Computed properties of Sr2Ag4TeS3 (Amm2)

Sr2Ag4TeS3 was built from SrAg2Te2 (I4/mmm) by replacing 75% of the Te by S in an ordered pattern.

Method
We optimised the atoms and lattice with plane-wave HSE06 in VASP, keeping the symmetry. We then ran RPA@r2SCAN (VASP) on the result. For comparison we relaxed it with r2SCAN (VASP).

Computing times, on virtual CPUs of a shared Intel Xeon server
Method | k-points | One run
HSE06 (VASP) | 3×3×3 | 8.2 min on 12 CPUs
r2SCAN (VASP) | 4×4×4 | 4 min on 1 CPU
DD-r2SCANH (VASP) | 3×2×3 | 3.8 min on 8 CPUs
RPA@r2SCAN (VASP) | n/a | 7.7 h on 16 CPUs
One run is the wall time to compute the 10-atom cell from scratch, at fixed geometry with those k-points, plus any analysis of its bands, orbitals and charges, which differs between methods. One run of DD-r2SCANH (VASP) leaves out the run for its permittivity. Semilocal runs correct the energies, forces and stresses of HSE06 (VASP) for a coarse k-mesh, and a single run's time leaves them out. The RPA's time for a cell covers about twenty starts of its program, on the primitive cell and several k-meshes, which count as one run.

A machine-learned potential finds that this structure, once disturbed, distorts and gains at least 71 meV per atom. Spin-orbit coupling is left out of the properties listed below, though the crystal holds Te. The formation energy's elemental references include the S8 molecule. The RPA's numerical error is about 5 meV per atom in a crystal with a clear gap and 15 in one without, or at times three times that, so it doesn't resolve smaller differences. The HSE06 k-mesh is coarse, which can put its gap about 0.05 eV off.

Structure
The crystal is orthorhombic, Amm2 (No. 38), with a = 5.786 Å, b = 5.724 Å, c = 14.020 Å. Its sites are Sr 2a (0, 0, 0.0089), 2b (1/2, 0, 0.5183); Ag 8f (0.246, 0.248, 0.2455); S 2b (1/2, 0, 0.1210), 2a (0, 0, 0.6120), 2a (0, 0, 0.3722); Te 2b (1/2, 0, 0.8857).

Properties
Property | Method and value
Band gap (eV) | HSE06 gives 1.37, r2SCAN gives 0.93
Formation energy (eV/atom) | HSE06 gives −0.851, r2SCAN gives −0.897, RPA@r2SCAN gives −0.920
Volume per atom (Å³) | HSE06 gives 23.22, r2SCAN gives 23.11
Harmonic-mean electron mass (m_e) | r2SCAN gives 0.175

In HSE06 the gap is indirect. All-electron LDA in the program FLEUR disagrees on the band gap, giving 0.29 eV. Local-orbital LDA in the program SIESTA disagrees on the band gap, giving 0.36 eV.

Stability
At 0 K, PBEsol in the program VASP finds it unstable, with imaginary vibration at the zone centre (down to 33i cm⁻¹).